Relaxed structures: Sc3InAlN5

In Sc3InAlN5, every In atom was replaced by Ga or Y. Each began in the structure of Sc3InAlN5, and the atoms and the lattice relaxed within its symmetry.

Sc3GaAlN5 (R3m), held on the lattice of Sc3InAlN5, relaxed in PBE:
{"group": "R3m", "cell": {"a": 3.175, "c": 38.462}, "sites": [["Al", "3a", 0, 0, 0.4007], ["Ga", "3a", 0, 0, 0.1991], ["N", "3a", 0, 0, 0.0977], ["N", "3a", 0, 0, 0.3005], ["N", "3a", 0, 0, 0.5002], ["N", "3a", 0, 0, 0.7037], ["N", "3a", 0, 0, 0.8979], ["Sc", "3a", 0, 0, 0.0021], ["Sc", "3a", 0, 0, 0.5988], ["Sc", "3a", 0, 0, 0.7993]]}
